Relaxed structures: BiOCl

One point defect at a time was put into BiOCl: O vacancy; Cl vacancy. The perfect cell has 24 atoms. Its lattice was held, and the atoms relaxed.

BiOCl (P4/nmm), relaxed in r2SCAN+D3(BJ) (VASP):
{"group": "P4/nmm", "origin": 2, "cell": {"a": 3.891, "c": 7.368}, "sites": [["Bi", "2c", 0.25, 0.25, 0.1708], ["Cl", "2c", 0.25, 0.25, 0.6486], ["O", "2a", 0.25, 0.75, 0]]}

BiOCl (P4/nmm), relaxed in LDA (SIESTA):
{"group": "P4/nmm", "origin": 2, "cell": {"a": 3.899, "c": 7.105}, "sites": [["Bi", "2c", 0.25, 0.25, 0.1784], ["Cl", "2c", 0.25, 0.25, 0.6419], ["O", "2a", 0.25, 0.75, 0]]}

A neutral O vacancy in BiOCl (P4/nmm), 24-atom cell, relaxed in r2SCAN+D3(BJ) (VASP):
23
Lattice="0 7.7812 0 -7.7812 0 0 3.8906 3.8906 7.3683" pbc="T T T"
O -5.798 1.917 0.05
Bi -1.689 7.803 1.124
Bi -1.976 3.918 1.243
Bi -5.864 3.906 1.26
Bi -5.612 7.775 1.345
Cl -3.937 1.948 2.612
Cl -0.031 1.971 2.589
Cl -3.938 5.872 2.576
Cl -0.017 5.886 2.585
Cl -2.002 3.901 4.778
Cl 1.912 3.915 4.774
Cl -1.989 7.822 4.787
Cl 1.935 7.821 4.751
Bi -3.891 9.496 6.017
Bi -0.034 5.86 6.119
Bi -0.022 9.748 6.103
Bi -3.919 5.572 6.239
O 1.967 9.681 7.313
O 1.835 5.939 7.366
O 3.89 7.735 7.366
O -0.057 7.831 7.366
O -2.001 9.775 7.366
O 0.039 11.666 7.365

A neutral O vacancy in BiOCl (P4/nmm), 24-atom cell, relaxed in rev-vdW-DF2 (VASP):
23
Lattice="0 7.8265 0 -7.8265 0 0 3.9133 3.9133 7.3639" pbc="T T T"
O -5.836 1.926 0.049
O -3.872 7.82 0.001
Bi -1.721 7.846 1.137
Bi -5.896 3.93 1.273
Bi -1.986 3.94 1.257
Bi -5.673 7.823 1.348
Cl -3.952 1.966 2.619
Cl -0.025 1.981 2.602
Cl -3.953 5.898 2.583
Cl -0.014 5.912 2.599
Cl 1.94 7.858 4.739
Cl -2.006 3.92 4.759
Cl 1.925 3.931 4.757
Cl -1.992 7.859 4.775
Bi -3.917 9.579 6.01
Bi -0.033 5.892 6.101
Bi -0.024 9.802 6.086
Bi -3.94 5.627 6.221
O 1.98 9.742 7.31
O 1.856 5.964 7.361
O -3.914 7.778 7.358
O -0.053 7.872 7.361
O -2.016 9.835 7.361

A neutral O vacancy in BiOCl (P4/nmm), 24-atom cell, relaxed in LDA (SIESTA):
23
Lattice="0 7.7985 0 -7.7985 0 0 3.8992 3.8992 7.1055" pbc="T T T"
O -5.821 1.928 0.043
O -3.858 7.795 -0.001
Bi -1.759 7.817 1.143
Bi -5.868 3.917 1.274
Bi -1.976 3.926 1.262
Bi -5.703 7.798 1.327
Cl -0.014 1.97 2.549
Cl -3.927 5.87 2.529
Cl -0.008 5.88 2.544
Cl -3.925 1.957 2.555
Cl 1.935 7.817 4.546
Cl -1.988 3.9 4.557
Cl 1.922 3.906 4.552
Cl -1.978 7.819 4.571
Bi -0.034 5.869 5.838
Bi -3.905 9.595 5.773
Bi -0.025 9.76 5.827
Bi -3.924 5.651 5.957
O 1.864 5.928 7.103
O -0.041 7.832 7.103
O 3.895 7.75 7.101
O 1.964 9.713 7.057
O -1.998 9.789 7.103

A neutral Cl vacancy in BiOCl (P4/nmm), 24-atom cell, spin-polarized, relaxed in r2SCAN+D3(BJ) (VASP):
{"group": "I4mm", "cell": {"a": 7.781, "c": 14.737}, "sites": [["Bi", "2a", 0, 0, 0.0804], ["Bi", "2a", 0, 0, 0.5874], ["Bi", "4b", 0, 0.5, 0.0856], ["Bi", "8c", 0.2466, 0.2466, 0.4138], ["Cl", "2a", 0, 0, 0.8248], ["Cl", "4b", 0, 0.5, 0.3244], ["Cl", "8c", 0.2448, 0.2448, 0.1776], ["O", "8d", 0, 0.248, 0.5018], ["O", "8d", 0, 0.2527, 0.9979]]}

A neutral Cl vacancy in BiOCl (P4/nmm), 24-atom cell, spin-polarized, relaxed in rev-vdW-DF2 (VASP):
{"group": "I4mm", "cell": {"a": 7.827, "c": 14.728}, "sites": [["Bi", "2a", 0, 0, 0.0823], ["Bi", "2a", 0, 0, 0.5873], ["Bi", "4b", 0, 0.5, 0.0864], ["Bi", "8c", 0.2483, 0.2483, 0.4134], ["Cl", "2a", 0, 0, 0.8238], ["Cl", "4b", 0, 0.5, 0.3234], ["Cl", "8c", 0.2447, 0.2447, 0.1782], ["O", "8d", 0, 0.2481, 0.5012], ["O", "8d", 0, 0.252, 0.9981]]}

A neutral Cl vacancy in BiOCl (P4/nmm), 24-atom cell, spin-polarized, relaxed in LDA (SIESTA) (doubtful):
{"group": "I4mm", "cell": {"a": 7.798, "c": 14.211}, "sites": [["Bi", "2a", 0, 0, 0.0853], ["Bi", "2a", 0, 0, 0.5886], ["Bi", "4b", 0, 0.5, 0.0898], ["Bi", "8c", 0.2498, 0.2498, 0.4103], ["Cl", "2a", 0, 0, 0.8224], ["Cl", "4b", 0, 0.5, 0.3209], ["Cl", "8c", 0.245, 0.245, 0.1807], ["O", "8d", 0, 0.2489, 0.5002], ["O", "8d", 0, 0.2514, 0.9985]]}
